Relaxed structures: Ag2AlBS4

Biaxial strain was applied to Ag2AlBS4 in the (001) plane. Positive strain is tensile. The atoms and the rest of the lattice relaxed, so that the only stress is the imposed one.

Ag2AlBS4 (I-4), relaxed in optB88-vdW (SIESTA):
{"group": "I-4", "cell": {"a": 5.67, "c": 9.601}, "sites": [["Ag", "2a", 0, 0, 0], ["Ag", "2d", 0, 0.5, 0.75], ["Al", "2b", 0, 0, 0.5], ["B", "2c", 0, 0.5, 0.25], ["S", "8g", 0.184, 0.2787, 0.3647]]}

Ag2AlBS4 (I-4), -1.5% biaxial strain in the (001) plane, relaxed in r2SCAN (our DFT code):
{"group": "I-4", "cell": {"a": 5.506, "c": 9.751}, "sites": [["Ag", "2a", 0, 0, 0], ["Ag", "2d", 0, 0.5, 0.75], ["Al", "2b", 0, 0, 0.5], ["B", "2c", 0, 0.5, 0.25], ["S", "8g", 0.1835, 0.2778, 0.3641]]}

Ag2AlBS4 (I-4), -1.5% biaxial strain in the (001) plane, relaxed in PBEsol (our DFT code):
{"group": "I-4", "cell": {"a": 5.392, "c": 9.882}, "sites": [["Ag", "2a", 0, 0, 0], ["Ag", "2d", 0, 0.5, 0.75], ["Al", "2b", 0, 0, 0.5], ["B", "2c", 0, 0.5, 0.25], ["S", "8g", 0.1895, 0.2787, 0.3631]]}

Ag2AlBS4 (I-4), -1.5% biaxial strain in the (001) plane, relaxed in optB88-vdW (SIESTA):
{"group": "I-4", "cell": {"a": 5.585, "c": 9.818}, "sites": [["Ag", "2a", 0, 0, 0], ["Ag", "2d", 0, 0.5, 0.75], ["Al", "2b", 0, 0, 0.5], ["B", "2c", 0, 0.5, 0.25], ["S", "8g", 0.1853, 0.278, 0.3641]]}

Ag2AlBS4 (I-4), -0.75% biaxial strain in the (001) plane, relaxed in r2SCAN (our DFT code):
{"group": "I-4", "cell": {"a": 5.548, "c": 9.649}, "sites": [["Ag", "2a", 0, 0, 0], ["Ag", "2d", 0, 0.5, 0.75], ["Al", "2b", 0, 0, 0.5], ["B", "2c", 0, 0.5, 0.25], ["S", "8g", 0.1828, 0.2781, 0.3644]]}

Ag2AlBS4 (I-4), -0.75% biaxial strain in the (001) plane, relaxed in PBEsol (our DFT code):
{"group": "I-4", "cell": {"a": 5.433, "c": 9.782}, "sites": [["Ag", "2a", 0, 0, 0], ["Ag", "2d", 0, 0.5, 0.75], ["Al", "2b", 0, 0, 0.5], ["B", "2c", 0, 0.5, 0.25], ["S", "8g", 0.189, 0.279, 0.3633]]}

Ag2AlBS4 (I-4), -0.75% biaxial strain in the (001) plane, relaxed in optB88-vdW (SIESTA):
{"group": "I-4", "cell": {"a": 5.628, "c": 9.71}, "sites": [["Ag", "2a", 0, 0, 0], ["Ag", "2d", 0, 0.5, 0.75], ["Al", "2b", 0, 0, 0.5], ["B", "2c", 0, 0.5, 0.25], ["S", "8g", 0.1847, 0.2784, 0.3644]]}

Ag2AlBS4 (I-4), +0.75% biaxial strain in the (001) plane, relaxed in r2SCAN (our DFT code):
{"group": "I-4", "cell": {"a": 5.632, "c": 9.443}, "sites": [["Ag", "2a", 0, 0, 0], ["Ag", "2d", 0, 0.5, 0.75], ["Al", "2b", 0, 0, 0.5], ["B", "2c", 0, 0.5, 0.25], ["S", "8g", 0.1815, 0.2788, 0.365]]}

Ag2AlBS4 (I-4), +0.75% biaxial strain in the (001) plane, relaxed in PBEsol (our DFT code):
{"group": "I-4", "cell": {"a": 5.515, "c": 9.577}, "sites": [["Ag", "2a", 0, 0, 0], ["Ag", "2d", 0, 0.5, 0.75], ["Al", "2b", 0, 0, 0.5], ["B", "2c", 0, 0.5, 0.25], ["S", "8g", 0.188, 0.2796, 0.3638]]}

Ag2AlBS4 (I-4), +0.75% biaxial strain in the (001) plane, relaxed in optB88-vdW (SIESTA):
{"group": "I-4", "cell": {"a": 5.713, "c": 9.49}, "sites": [["Ag", "2a", 0, 0, 0], ["Ag", "2d", 0, 0.5, 0.75], ["Al", "2b", 0, 0, 0.5], ["B", "2c", 0, 0.5, 0.25], ["S", "8g", 0.1834, 0.2791, 0.365]]}

Ag2AlBS4 (I-4), +1.5% biaxial strain in the (001) plane, relaxed in r2SCAN (our DFT code):
{"group": "I-4", "cell": {"a": 5.674, "c": 9.338}, "sites": [["Ag", "2a", 0, 0, 0], ["Ag", "2d", 0, 0.5, 0.75], ["Al", "2b", 0, 0, 0.5], ["B", "2c", 0, 0.5, 0.25], ["S", "8g", 0.1808, 0.2791, 0.3653]]}

Ag2AlBS4 (I-4), +1.5% biaxial strain in the (001) plane, relaxed in PBEsol (our DFT code):
{"group": "I-4", "cell": {"a": 5.556, "c": 9.473}, "sites": [["Ag", "2a", 0, 0, 0], ["Ag", "2d", 0, 0.5, 0.75], ["Al", "2b", 0, 0, 0.5], ["B", "2c", 0, 0.5, 0.25], ["S", "8g", 0.1875, 0.28, 0.3641]]}

Ag2AlBS4 (I-4), +1.5% biaxial strain in the (001) plane, relaxed in optB88-vdW (SIESTA):
{"group": "I-4", "cell": {"a": 5.755, "c": 9.378}, "sites": [["Ag", "2a", 0, 0, 0], ["Ag", "2d", 0, 0.5, 0.75], ["Al", "2b", 0, 0, 0.5], ["B", "2c", 0, 0.5, 0.25], ["S", "8g", 0.1828, 0.2794, 0.3654]]}

Ag2AlBS4 (I-4), +1.5% biaxial strain in the (001) plane, other dimensions held, relaxed in r2SCAN (our DFT code):
{"group": "I-4", "cell": {"a": 5.674, "c": 9.548}, "sites": [["Ag", "2a", 0, 0, 0], ["Ag", "2d", 0, 0.5, 0.75], ["Al", "2b", 0, 0, 0.5], ["B", "2c", 0, 0.5, 0.25], ["S", "8g", 0.1802, 0.2788, 0.365]]}

Ag2AlBS4 (I-4), +1.5% biaxial strain in the (001) plane, other dimensions held, relaxed in PBEsol (our DFT code):
{"group": "I-4", "cell": {"a": 5.556, "c": 9.68}, "sites": [["Ag", "2a", 0, 0, 0], ["Ag", "2d", 0, 0.5, 0.75], ["Al", "2b", 0, 0, 0.5], ["B", "2c", 0, 0.5, 0.25], ["S", "8g", 0.187, 0.2798, 0.3638]]}

Ag2AlBS4 (I-4), +1.5% biaxial strain in the (001) plane, other dimensions held, relaxed in optB88-vdW (SIESTA):
{"group": "I-4", "cell": {"a": 5.755, "c": 9.601}, "sites": [["Ag", "2a", 0, 0, 0], ["Ag", "2d", 0, 0.5, 0.75], ["Al", "2b", 0, 0, 0.5], ["B", "2c", 0, 0.5, 0.25], ["S", "8g", 0.1822, 0.2793, 0.3649]]}
